Relaxed structures: SrAg4Sb2

In SrAg4Sb2, every Sr atom was replaced by Ca, Ba or Eu. Each began in the structure of SrAg4Sb2, and the atoms and the lattice relaxed within its symmetry.

SrAg4Sb2 (R-3m), relaxed in PBEsol (our DFT code):
{"group": "R-3m", "cell": {"a": 4.682, "c": 24.843}, "sites": [["Ag", "6c", 0, 0, 0.1426], ["Ag", "6c", 0, 0, 0.4367], ["Sb", "6c", 0, 0, 0.2554], ["Sr", "3a", 0, 0, 0]]}

SrAg4Sb2 (R-3m), relaxed in rev-vdW-DF2 (VASP):
{"group": "R-3m", "cell": {"a": 4.738, "c": 24.979}, "sites": [["Ag", "6c", 0, 0, 0.1429], ["Ag", "6c", 0, 0, 0.4363], ["Sb", "6c", 0, 0, 0.2563], ["Sr", "3a", 0, 0, 0]]}

SrAg4Sb2 (R-3m), relaxed in OFR2 (VASP):
{"group": "R-3m", "cell": {"a": 4.698, "c": 25.072}, "sites": [["Ag", "6c", 0, 0, 0.143], ["Ag", "6c", 0, 0, 0.4359], ["Sb", "6c", 0, 0, 0.255], ["Sr", "3a", 0, 0, 0]]}

CaAg4Sb2 (R-3m), relaxed in PBEsol (our DFT code):
{"group": "R-3m", "cell": {"a": 4.656, "c": 23.84}, "sites": [["Ag", "6c", 0, 0, 0.1428], ["Ag", "6c", 0, 0, 0.4347], ["Ca", "3a", 0, 0, 0], ["Sb", "6c", 0, 0, 0.2609]]}

CaAg4Sb2 (R-3m), relaxed in OFR2 (VASP):
{"group": "R-3m", "cell": {"a": 4.666, "c": 24.098}, "sites": [["Ag", "6c", 0, 0, 0.1434], ["Ag", "6c", 0, 0, 0.4343], ["Ca", "3a", 0, 0, 0], ["Sb", "6c", 0, 0, 0.2604]]}

BaAg4Sb2 (R-3m), relaxed in rev-vdW-DF2 (VASP):
{"group": "R-3m", "cell": {"a": 4.766, "c": 25.989}, "sites": [["Ag", "6c", 0, 0, 0.1427], ["Ag", "6c", 0, 0, 0.4386], ["Ba", "3a", 0, 0, 0], ["Sb", "6c", 0, 0, 0.2516]]}

BaAg4Sb2 (R-3m), relaxed in OFR2 (VASP):
{"group": "R-3m", "cell": {"a": 4.725, "c": 26.003}, "sites": [["Ag", "6c", 0, 0, 0.1427], ["Ag", "6c", 0, 0, 0.4383], ["Ba", "3a", 0, 0, 0], ["Sb", "6c", 0, 0, 0.2507]]}

BaAg4Sb2 (R-3m), relaxed in HSE06 (our DFT code):
{"group": "R-3m", "cell": {"a": 4.799, "c": 26.353}, "sites": [["Ag", "6c", 0, 0, 0.1422], ["Ag", "6c", 0, 0, 0.4356], ["Ba", "3a", 0, 0, 0], ["Sb", "6c", 0, 0, 0.25]]}

EuAg4Sb2 (R-3m), spin-polarized, relaxed in PBEsol (our DFT code):
{"group": "R-3m", "cell": {"a": 4.651, "c": 24.081}, "sites": [["Ag", "6c", 0, 0, 0.1438], ["Ag", "6c", 0, 0, 0.4355], ["Eu", "3a", 0, 0, 0], ["Sb", "6c", 0, 0, 0.2605]]}

EuAg4Sb2 (R-3m), spin-polarized, relaxed in r2SCAN (our DFT code):
{"group": "R-3m", "cell": {"a": 4.722, "c": 24.774}, "sites": [["Ag", "6c", 0, 0, 0.1436], ["Ag", "6c", 0, 0, 0.4352], ["Eu", "3a", 0, 0, 0], ["Sb", "6c", 0, 0, 0.2582]]}

EuAg4Sb2 (R-3m), spin-polarized, relaxed in HSE06 (our DFT code):
{"group": "R-3m", "cell": {"a": 4.759, "c": 25.034}, "sites": [["Ag", "6c", 0, 0, 0.1421], ["Ag", "6c", 0, 0, 0.4317], ["Eu", "3a", 0, 0, 0], ["Sb", "6c", 0, 0, 0.2558]]}

BaAg4Sb2 (R-3m), held on the lattice of SrAg4Sb2, relaxed in PBEsol (our DFT code):
{"group": "R-3m", "cell": {"a": 4.682, "c": 24.843}, "sites": [["Ag", "6c", 0, 0, 0.1416], ["Ag", "6c", 0, 0, 0.4383], ["Ba", "3a", 0, 0, 0], ["Sb", "6c", 0, 0, 0.2528]]}

BaAg4Sb2 (R-3m), held on the lattice of SrAg4Sb2, relaxed in r2SCAN (our DFT code):
{"group": "R-3m", "cell": {"a": 4.75, "c": 25.334}, "sites": [["Ag", "6c", 0, 0, 0.1417], ["Ag", "6c", 0, 0, 0.4381], ["Ba", "3a", 0, 0, 0], ["Sb", "6c", 0, 0, 0.2518]]}

BaAg4Sb2 (R-3m), held on the lattice of SrAg4Sb2, relaxed in OFR2 (VASP):
{"group": "R-3m", "cell": {"a": 4.698, "c": 25.066}, "sites": [["Ag", "6c", 0, 0, 0.1419], ["Ag", "6c", 0, 0, 0.4379], ["Ba", "3a", 0, 0, 0], ["Sb", "6c", 0, 0, 0.2524]]}

BaAg4Sb2 (R-3m), held on the lattice of SrAg4Sb2, relaxed in HSE06 (our DFT code):
{"group": "R-3m", "cell": {"a": 4.771, "c": 25.337}, "sites": [["Ag", "6c", 0, 0, 0.1413], ["Ag", "6c", 0, 0, 0.4358], ["Ba", "3a", 0, 0, 0], ["Sb", "6c", 0, 0, 0.2518]]}
